Triclinic Pd8SnAs2 from first principles

The starting structure is a calculated one from the Alexandria database (agm005904026).

How was it computed?
r2SCAN: meta-GGA DFT (our DFT code), gave the structure
HSE06: hybrid DFT (our DFT code), at the r2SCAN geometry
PBEsol: plane-wave DFT (our DFT code), relaxed for itself

Computing times, on virtual CPUs of a shared AMD EPYC server
Method | k-points | One run
r2SCAN (our DFT code) | 7×6×5 | 94 s on 2 CPUs
r2SCAN (VASP) | 7×6×5 | not given
PBEsol (our DFT code) | 7×6×5 | 1.9 min on 1 CPU
r2SCAN+D3(BJ)-ATM (our DFT code) | 7×6×5 | 77 s on 2 CPUs
HSE06 (our DFT code) | 7×6×5 | 1.9 min on 8 CPUs
One run is the wall time to compute the 11-atom cell from scratch, at fixed geometry with those k-points, plus any analysis of its bands, orbitals and charges, which differs between methods.

HSE06 tends to make a metal's bands too wide and its moments too large, so a GGA is often nearer to measurement. The density of states is a broadened average over interpolated bands, and can be 20% or more from the value at the Fermi level itself.

What does the calculation predict?
Property | Method and value
Formation energy (eV/atom) | r2SCAN gives −0.429, PBEsol gives −0.439
Volume per atom (Å³) | r2SCAN gives 15.84, PBEsol gives 15.45
Bulk modulus (GPa) | PBEsol gives 173
Density of states within 0.4 eV of E_F (states/eV per atom) | r2SCAN gives 0.38, HSE06 gives 0.29, PBEsol gives 0.41
Shear modulus (GPa) | PBEsol gives 44
Debye temperature from elasticity (K) | PBEsol gives 270

It has no band gap in r2SCAN. It has none in HSE06 either.

What is known of its stability?
At 0 K, PBEsol finds no imaginary vibration at the zone centre.

Where are the atoms?
The crystal is triclinic (P-1). Its primitive cell in POSCAR format:
Pd8SnAs2
1.0
4.8059 -0.0055 0.0199
-0.681 5.6722 0.0075
-1.8507 -2.9235 6.3804
As Pd Sn
2 8 1
Direct
0.4002 0.307 0.6798
0.5998 0.693 0.3202
0.1449 0.8928 0.3522
0.8551 0.1072 0.6478
0.2009 0.4197 0.3817
0.7991 0.5803 0.6183
0.2448 0.5901 0.9603
0.7552 0.4099 0.0397
0.3847 0.9087 0.7672
0.6153 0.0913 0.2328
0 0 0